Crystal record: BaReF6 (R-3m)

The starting structure is a calculated one, made by putting other elements into a structure from the Materials Project or the Crystallography Open Database and relaxing it with the learned potential PET-OMat.

Method
Our DFT code relaxed the cell in HSE06, with our DFT code's soft PAW datasets, plane waves to 420 eV, Gaussian smearing of 0.02 eV. That geometry also served for PBEsol+SOC (VASP). A copy was also relaxed with r2SCAN (our DFT code).

Computing times, on virtual CPUs of a shared AMD EPYC server
Method | k-points | One run
HSE06 (our DFT code) | 5×5×5 | 69 s on 2 CPUs
HSE06 (VASP) | 3×3×3 | not given
r2SCAN (our DFT code) | 5×5×5 | 34 s on 1 CPU
PBEsol+SOC (VASP) | 5×5×5 | not given
TM (VASP) | 5×5×5 | not given
DD-RSH-CAM (VASP) | 3×3×3 | not given
DD-RSH-CAM (our DFT code) | 3×3×3 | 59 s on 1 CPU
One run is the wall time to compute the 8-atom cell from scratch, at fixed geometry with those k-points, plus any analysis of its bands, orbitals and charges, which differs between methods. One run of DD-RSH-CAM (VASP) leaves out the run for its permittivity. One run of DD-RSH-CAM (our DFT code) leaves out the run for its permittivity. Semilocal runs correct the energies, forces and stresses of HSE06 (VASP) for a coarse k-mesh, and a single run's time leaves them out.

Bulk BaReF6 was computed with parallel spins. At its relaxed geometry under PBEsol, the lower of two antiparallel starts ends within 15 meV per magnetic atom, so the true order is left open.

Structure
data_BaReF6
_symmetry_space_group_name_H-M 'R-3m'
_symmetry_Int_Tables_number 166
_cell_length_a 7.537
_cell_length_b 7.537
_cell_length_c 7.437
_cell_angle_alpha 90
_cell_angle_beta 90
_cell_angle_gamma 120
loop_
_atom_site_label
_atom_site_fract_x
_atom_site_fract_y
_atom_site_fract_z
F1 0.2165 0.433 0.0026
Ba1 0 0 0
Re1 0 0 0.5

Stability
At 0 K, PBEsol in our DFT code finds it unstable, with imaginary vibration at the zone centre (down to 38i cm⁻¹).

Properties
Property | HSE06 | r2SCAN | PBEsol+SOC
Band gap (eV) | 4.06 | 2.61 | 1.25
Formation energy (eV/atom) | −3.010 | −3.117 | n/a
Spin moment per atom (μB) | 0.38 | 0.38 | 0.36
Volume per atom (Å³) | 15.25 | 14.91 | n/a

The hybrid DD-RSH-CAM in our DFT code disagrees on the band gap, giving 7.75 eV. The hybrid DD-RSH-CAM in the program VASP disagrees on the band gap, giving 7.69 eV. TASK in the program GPAW has no result, as it didn't converge within the allowed steps.